Relaxed structures: ZnP4

A uniaxial stress strained ZnP4 along [100]. Positive strain is tensile. The atoms and the rest of the lattice relaxed, so that the only stress is the imposed one.

ZnP4 (P41212), unstable to distortion according to a learned potential, relaxed in PBEsol (VASP):
{"group": "P4_12_12", "cell": {"a": 4.965, "c": 14.394}, "sites": [["P", "8b", 0.0163, 0.8977, 0.1251], ["P", "8b", 0.0692, 0.679, 0.798], ["Zn", "4a", 0.196, 0.196, 0]]}

ZnP4 (P41212), -2.4% uniaxial strain along [100], relaxed in PBEsol (VASP):
{"group": "P2_12_12_1", "cell": {"a": 4.846, "b": 5.011, "c": 14.47}, "sites": [["P", "4a", 0.0721, 0.9251, 0.3264], ["P", "4a", 0.1446, 0.485, 0.5008], ["P", "4a", 0.1867, 0.1787, 0.0775], ["P", "4a", 0.2299, 0.403, 0.7507], ["Zn", "4a", 0.0596, 0.7022, 0.8752]]}

ZnP4 (P41212), -1.2% uniaxial strain along [100], relaxed in PBEsol (VASP):
{"group": "P2_12_12_1", "cell": {"a": 4.905, "b": 4.988, "c": 14.43}, "sites": [["P", "4a", 0.0721, 0.929, 0.3268], ["P", "4a", 0.1469, 0.4842, 0.5003], ["P", "4a", 0.1829, 0.1794, 0.0772], ["P", "4a", 0.232, 0.399, 0.7501], ["Zn", "4a", 0.0541, 0.6957, 0.8752]]}

ZnP4 (P41212), +1.2% uniaxial strain along [100], relaxed in PBEsol (VASP):
{"group": "P2_12_12_1", "cell": {"a": 4.943, "b": 5.025, "c": 14.363}, "sites": [["P", "4a", 0.0718, 0.9287, 0.8268], ["P", "4a", 0.147, 0.4854, 0.0002], ["P", "4a", 0.1819, 0.1802, 0.5773], ["P", "4a", 0.2334, 0.3983, 0.25], ["Zn", "4a", 0.0527, 0.6948, 0.3752]]}

ZnP4 (P41212), +2.4% uniaxial strain along [100], relaxed in PBEsol (VASP):
{"group": "P2_12_12_1", "cell": {"a": 4.922, "b": 5.084, "c": 14.334}, "sites": [["P", "4a", 0.0727, 0.9266, 0.8267], ["P", "4a", 0.1466, 0.4869, 0.0002], ["P", "4a", 0.1829, 0.1812, 0.5774], ["P", "4a", 0.2333, 0.3986, 0.2498], ["Zn", "4a", 0.049, 0.6909, 0.3755]]}

ZnP4 (P41212), +2.4% uniaxial strain along [100], other dimensions held, relaxed in PBEsol (VASP):
{"group": "P2_12_12_1", "cell": {"a": 4.965, "b": 5.084, "c": 14.395}, "sites": [["P", "4a", 0.0719, 0.9254, 0.8265], ["P", "4a", 0.1487, 0.4871, 0.0002], ["P", "4a", 0.18, 0.1806, 0.5769], ["P", "4a", 0.2347, 0.3998, 0.2498], ["Zn", "4a", 0.0474, 0.6915, 0.3754]]}
